Relaxed structures: Al2CS

In Al2CS, every Al atom was replaced by Sc, Ga or In. Each began in the structure of Al2CS, and the atoms and the lattice relaxed within its symmetry.

Al2CS (P-4m2), relaxed in PBEsol:
{"group": "P-4m2", "cell": {"a": 3.439, "c": 5.132}, "sites": [["Al", "2g", 0, 0.5, 0.1884], ["C", "1a", 0, 0, 0], ["S", "1c", 0.5, 0.5, 0.5]]}

Sc2CS (P-4m2), relaxed in PBEsol:
{"group": "P-4m2", "cell": {"a": 3.652, "c": 5.768}, "sites": [["C", "1a", 0, 0, 0], ["S", "1c", 0.5, 0.5, 0.5], ["Sc", "2g", 0, 0.5, 0.199]]}

Ga2CS (P-4m2), relaxed in PBEsol:
{"group": "P-4m2", "cell": {"a": 3.481, "c": 5.165}, "sites": [["C", "1a", 0, 0, 0], ["Ga", "2g", 0, 0.5, 0.1899], ["S", "1c", 0.5, 0.5, 0.5]]}

In2CS (P-4m2), relaxed in PBEsol:
{"group": "P-4m2", "cell": {"a": 3.809, "c": 5.636}, "sites": [["C", "1a", 0, 0, 0], ["In", "2g", 0, 0.5, 0.193], ["S", "1c", 0.5, 0.5, 0.5]]}

Ga2CS (P-4m2), held on the lattice of Al2CS, relaxed in r2SCAN:
{"group": "P-4m2", "cell": {"a": 3.443, "c": 5.131}, "sites": [["C", "1a", 0, 0, 0], ["Ga", "2g", 0, 0.5, 0.1905], ["S", "1c", 0.5, 0.5, 0.5]]}

Ga2CS (P-4m2), held on the lattice of Al2CS, relaxed in PBEsol:
{"group": "P-4m2", "cell": {"a": 3.439, "c": 5.131}, "sites": [["C", "1a", 0, 0, 0], ["Ga", "2g", 0, 0.5, 0.1905], ["S", "1c", 0.5, 0.5, 0.5]]}
